Trigonal Mg3Hg4Se7 from first principles

This crystal was derived from Mg3Zn4Se7 (R3m; itself made from ZnSe by substitution) by replacing Zn by Hg.

Structure relaxed by r2SCAN in a DFT program. Relaxed separately: the hybrid HSE06 and PBEsol.

Computing times, on virtual CPUs of a shared Intel Xeon server
Method | k-points | One run
r2SCAN | 7×7×7 | 3 min on 4 CPUs
PBEsol | 7×7×7 | 3.3 min on 2 CPUs
r2SCAN+SOC | 7×7×7 | 3.6 min on 8 CPUs
HSE12 | 4×4×4 | 2.3 min on 8 CPUs
HSE06 | 4×4×4 | 88 s on 8 CPUs
One run is the wall time to compute the 14-atom cell from scratch, at fixed geometry with those k-points, plus any analysis of its bands, orbitals and charges, which differs between methods. Semilocal runs correct the energies, forces and stresses of HSE12 and HSE06 for a coarse k-mesh, and a single run's time leaves them out.

Spin-orbit coupling is left out of the properties listed below, though the crystal holds Hg. The HSE06 k-mesh is coarse, which can put its gap about 0.05 eV off.

Trigonal, R3m (No. 160, hexagonal axes), with a = 4.305 Å, c = 73.660 Å
Mg 3a (0, 0, 0.9998), 3a (0, 0, 0.2872), 3a (0, 0, 0.7121)
Hg 3a (0, 0, 0.5740), 3a (0, 0, 0.8580), 3a (0, 0, 0.1423), 3a (0, 0, 0.4266)
Se 3a (0, 0, 0.3223), 3a (0, 0, 0.6104), 3a (0, 0, 0.8943), 3a (0, 0, 0.1785), 3a (0, 0, 0.4627), 3a (0, 0, 0.7471), 3a (0, 0, 0.0348)

Mg has 4 Se at 2.58 to 2.61 Å; Hg has 4 Se at 2.66 to 2.68 Å.

Property | r2SCAN | HSE06 | PBEsol
Band gap (eV) | 0.10 | 0.51 | 0.00
Formation energy (eV/atom) | −0.765 | −0.781 | −0.632
Volume per atom (Å³) | 28.15 | 28.15 | 27.71
Bulk modulus (GPa) | 50 | n/a | 49
Harmonic-mean electron mass (m_e) | n/a | 0.070 | n/a
Harmonic-mean hole mass (m_e) | n/a | 0.17 | n/a

The r2SCAN gap is so narrow that the bands may be crossed or inverted. The hybrid HSE12 in a DFT program disagrees on the band gap, giving 0.77 eV.

At 0 K, PBEsol finds no imaginary vibration at the zone centre.